Relaxed structures: SiO2

Films of SiO2 with (110) faces were cut to different thicknesses. Each has the bulk's composition, and bare surfaces. The in-plane lattice was held at the bulk's, and all atoms relaxed.

The (110) surface of SiO2 (P42/mnm), 5.9 Å film, relaxed in LDA (VASP):
12
Lattice="2.6731 0 0 0 5.8868 0 0 0 18.2343" pbc="T T F"
O 0 0 6.377
Si 1.337 0 7.354
O 1.337 1.844 7.542
O 1.337 4.042 7.542
Si 0 2.943 7.879
O 0 0 8.692
O 0 2.943 9.542
Si 0 0 10.355
O 1.337 1.099 10.692
O 1.337 4.788 10.692
Si 1.337 2.943 10.88
O 0 2.943 11.857

The (110) surface of SiO2 (P42/mnm), 8.8 Å film, relaxed in LDA (VASP):
18
Lattice="2.6731 0 0 0 5.8868 0 0 0 21.1777" pbc="T T F"
O 0 0 6.484
Si 1.337 0 7.482
O 1.337 1.854 7.515
O 1.337 4.033 7.515
Si 0 2.943 7.759
O 0 0 8.793
O 0 2.943 9.449
Si 0 0 10.589
O 1.337 1.175 10.589
Si 1.337 2.943 10.589
O 1.337 4.712 10.589
O 0 2.943 11.728
O 0 0 12.385
Si 0 2.943 13.419
Si 1.337 0 13.696
O 1.337 1.854 13.663
O 1.337 4.033 13.663
O 0 0 14.694

The (110) surface of SiO2 (P42/mnm), 11.8 Å film, relaxed in LDA (VASP):
24
Lattice="2.6731 0 0 0 5.8868 0 0 0 24.1211" pbc="T T F"
O 0 0 6.432
Si 1.337 0 7.424
O 1.337 1.852 7.525
O 1.337 4.035 7.525
Si 0 2.943 7.801
O 0 0 8.738
O 0 2.943 9.486
Si 0 0 10.478
O 1.337 1.155 10.57
O 1.337 4.732 10.57
Si 1.337 2.943 10.672
O 0 2.943 11.779
O 0 0 12.342
Si 1.337 0 13.449
O 1.337 1.788 13.552
Si 0 2.943 13.643
O 1.337 4.099 13.552
O 0 0 14.635
O 0 2.943 15.383
Si 0 0 16.32
O 1.337 1.092 16.596
O 1.337 4.795 16.596
Si 1.337 2.943 16.697
O 0 2.943 17.689

The (110) surface of SiO2 (P42/mnm), 14.7 Å film, relaxed in LDA (VASP):
30
Lattice="2.6731 0 0 0 5.8868 0 0 0 27.0645" pbc="T T F"
O 0 0 6.451
Si 1.337 0 7.445
O 1.337 1.852 7.517
O 1.337 4.035 7.517
Si 0 2.943 7.78
O 0 0 8.759
O 0 2.943 9.466
Si 0 0 10.519
O 1.337 1.159 10.579
Si 1.337 2.943 10.636
O 1.337 4.728 10.579
O 0 2.943 11.746
O 0 0 12.376
Si 1.337 0 13.532
O 1.337 1.803 13.532
Si 0 2.943 13.532
O 1.337 4.083 13.532
O 0 0 14.688
O 0 2.943 15.319
Si 1.337 2.943 16.428
Si 0 0 16.545
O 1.337 1.159 16.485
O 1.337 4.728 16.485
O 0 2.943 17.598
O 0 0 18.306
Si 0 2.943 19.284
O 1.337 1.852 19.547
O 1.337 4.035 19.547
Si 1.337 0 19.62
O 0 0 20.614
